Relaxed structures: InAs

Biaxial strain was applied to InAs in the (0001) plane. Positive strain is tensile. The atoms and the rest of the lattice relaxed, so that the only stress is the imposed one.

InAs (P63mc), -1% biaxial strain in the (0001) plane, relaxed in PBEsol (VASP):
{"group": "P6_3mc", "cell": {"a": 4.256, "c": 7.103}, "sites": [["As", "2b", "1/3", "2/3", 0.3758], ["In", "2b", "1/3", "2/3", 0.0042]]}

InAs (P63mc), -2% biaxial strain in the (0001) plane, relaxed in PBEsol (VASP):
{"group": "P6_3mc", "cell": {"a": 4.213, "c": 7.145}, "sites": [["As", "2b", "1/3", "2/3", 0.3744], ["In", "2b", "1/3", "2/3", 0.0056]]}

InAs (P63mc), -3% biaxial strain in the (0001) plane, relaxed in PBEsol (VASP):
{"group": "P6_3mc", "cell": {"a": 4.17, "c": 7.189}, "sites": [["As", "2b", "1/3", "2/3", 0.3729], ["In", "2b", "1/3", "2/3", 0.0071]]}

InAs (P63mc), -3% biaxial strain in the (0001) plane, other dimensions held, relaxed in PBEsol (VASP):
{"group": "P6_3mc", "cell": {"a": 4.17, "c": 7.062}, "sites": [["As", "2b", "1/3", "2/3", 0.3742], ["In", "2b", "1/3", "2/3", 0.0058]]}
